RhZn2Al (I-4m2)

This crystal was built from CuZn2Al (I-4m2) by replacing Cu by Rh.

Our DFT code relaxed the cell in r2SCAN, with our DFT code's soft PAW datasets, plane waves to 500 eV, Gaussian smearing of 0.1 eV. A copy was also relaxed with the hybrid HSE06 (our DFT code).

Computing times, on virtual CPUs of a shared AMD EPYC server
Method | k-points | One run
r2SCAN (our DFT code) | 13×13×13 | 44 s on 1 CPU
r2SCAN+SOC (our DFT code) | 13×13×13 | 1.9 min on 1 CPU
TM (VASP) | 13×13×13 | not given
HSE06 (our DFT code) | 11×11×11 | 43 s on 6 CPUs
One run is the wall time to compute the 4-atom cell from scratch, at fixed geometry with those k-points, plus any analysis of its bands, orbitals and charges, which differs between methods.

The plasma energy is the unscreened one, from the bands' slopes on the Fermi surface, which was sampled on a fine grid of its own, and not on the k-mesh. It is not the plasmon's energy, which is shifted by transitions between bands. Among metals that have been measured, Drude fits to optical data mostly come within 10% of such values for simple and noble metals. They are up to about 40% lower for transition metals and their compounds, and lower still for strongly correlated ones. The mean over directions is a root mean square. The product ρλ of resistivity and mean free path follows from the Fermi surface alone, which was sampled on a fine grid of its own, and not on the k-mesh. It assumes one mean free path λ for all electrons, and gives neither ρ nor λ by itself. The smaller it is, the less resistivity a thin film's or wire's surfaces add. As a guide to real films it is rough: among metals that have been measured, fits to resistivity against thickness match it for some, and are larger for most, at times tenfold. The mean over directions is a harmonic one, and can be far from the value in any one direction: here the values in the basal plane and along c differ by a factor of up to 1.6. HSE06 tends to make a metal's bands too wide and its moments too large, so a GGA is often nearer to measurement.

Method | Formation energy (eV/atom) | Volume per atom (Å³) | Drude plasma energy (mean over directions), in eV | Resistivity times mean free path, ρλ (mean over directions), in 10⁻¹⁶ Ω m²
r2SCAN | −0.495 | 13.64 | 5.17 | 12.90
HSE06 | −0.564 | 13.83 | n/a | n/a

It has no band gap in r2SCAN. It has none in HSE06 either.

At 0 K, HSE06 finds no imaginary vibration at the zone centre.

data_RhZn2Al
_symmetry_space_group_name_H-M 'I-4m2'
_symmetry_Int_Tables_number 119
_cell_length_a 3.732
_cell_length_b 3.732
_cell_length_c 7.833
_cell_angle_alpha 90
_cell_angle_beta 90
_cell_angle_gamma 90
loop_
_atom_site_label
_atom_site_fract_x
_atom_site_fract_y
_atom_site_fract_z
Al1 0 0.5 0.25
Rh1 0 0 0
Zn1 0 0 0.5
Zn2 0.5 0 0.25